Relaxed structures: FeCoAl2

In FeCoAl2, every Co atom was replaced by Mn, Ni or Rh. Each began in the structure of FeCoAl2, and the atoms and the lattice relaxed within its symmetry.

FeCoAl2 (P4/mmm), spin-polarized, relaxed in PBEsol (our DFT code):
{"group": "P4/mmm", "cell": {"a": 2.831, "c": 5.676}, "sites": [["Al", "2g", 0, 0, 0.2507], ["Co", "1c", 0.5, 0.5, 0], ["Fe", "1d", 0.5, 0.5, 0.5]]}

FeCoAl2 (P4/mmm), spin-polarized, relaxed in r2SCAN (VASP) (doubtful):
{"group": "P4/mmm", "cell": {"a": 2.86, "c": 5.659}, "sites": [["Al", "2g", 0, 0, 0.2457], ["Co", "1c", 0.5, 0.5, 0], ["Fe", "1d", 0.5, 0.5, 0.5]]}

FeCoAl2 (P4/mmm), spin-polarized, relaxed in SCAN+rVV10 (VASP) (doubtful):
{"group": "P4/mmm", "cell": {"a": 2.769, "c": 5.988}, "sites": [["Al", "2g", 0, 0, 0.2386], ["Co", "1c", 0.5, 0.5, 0], ["Fe", "1d", 0.5, 0.5, 0.5]]}

FeMnAl2 (P4/mmm), spin-polarized, relaxed in PBEsol (our DFT code):
{"group": "P4/mmm", "cell": {"a": 2.851, "c": 5.918}, "sites": [["Al", "2g", 0, 0, 0.2688], ["Fe", "1d", 0.5, 0.5, 0.5], ["Mn", "1c", 0.5, 0.5, 0]]}

FeMnAl2 (P4/mmm), spin-polarized, relaxed in r2SCAN (VASP) (doubtful):
{"group": "P4/mmm", "cell": {"a": 3.061, "c": 5.679}, "sites": [["Al", "2g", 0, 0, 0.2629], ["Fe", "1d", 0.5, 0.5, 0.5], ["Mn", "1c", 0.5, 0.5, 0]]}

FeNiAl2 (P4/mmm), relaxed in PBEsol (our DFT code):
{"group": "P4/mmm", "cell": {"a": 2.87, "c": 5.607}, "sites": [["Al", "2g", 0, 0, 0.259], ["Fe", "1d", 0.5, 0.5, 0.5], ["Ni", "1c", 0.5, 0.5, 0]]}

FeNiAl2 (P4/mmm), relaxed in SCAN+rVV10 (VASP):
{"group": "P4/mmm", "cell": {"a": 2.858, "c": 5.558}, "sites": [["Al", "2g", 0, 0, 0.2592], ["Fe", "1d", 0.5, 0.5, 0.5], ["Ni", "1c", 0.5, 0.5, 0]]}

FeRhAl2 (P4/mmm), spin-polarized, relaxed in SCAN+rVV10 (VASP) (doubtful):
{"group": "P4/mmm", "cell": {"a": 2.863, "c": 6.112}, "sites": [["Al", "2g", 0, 0, 0.2499], ["Fe", "1d", 0.5, 0.5, 0.5], ["Rh", "1c", 0.5, 0.5, 0]]}

FeRhAl2 (P4/mmm), held on the lattice of FeCoAl2, spin-polarized, relaxed in PBEsol (our DFT code):
{"group": "P4/mmm", "cell": {"a": 2.831, "c": 5.676}, "sites": [["Al", "2g", 0, 0, 0.2665], ["Fe", "1d", 0.5, 0.5, 0.5], ["Rh", "1c", 0.5, 0.5, 0]]}

FeRhAl2 (P4/mmm), held on the lattice of FeCoAl2, spin-polarized, relaxed in r2SCAN (VASP):
{"group": "P4/mmm", "cell": {"a": 2.861, "c": 5.66}, "sites": [["Al", "2g", 0, 0, 0.2669], ["Fe", "1d", 0.5, 0.5, 0.5], ["Rh", "1c", 0.5, 0.5, 0]]}

FeRhAl2 (P4/mmm), held on the lattice of FeCoAl2, spin-polarized, relaxed in SCAN+rVV10 (VASP):
{"group": "P4/mmm", "cell": {"a": 2.77, "c": 5.985}, "sites": [["Al", "2g", 0, 0, 0.2651], ["Fe", "1d", 0.5, 0.5, 0.5], ["Rh", "1c", 0.5, 0.5, 0]]}
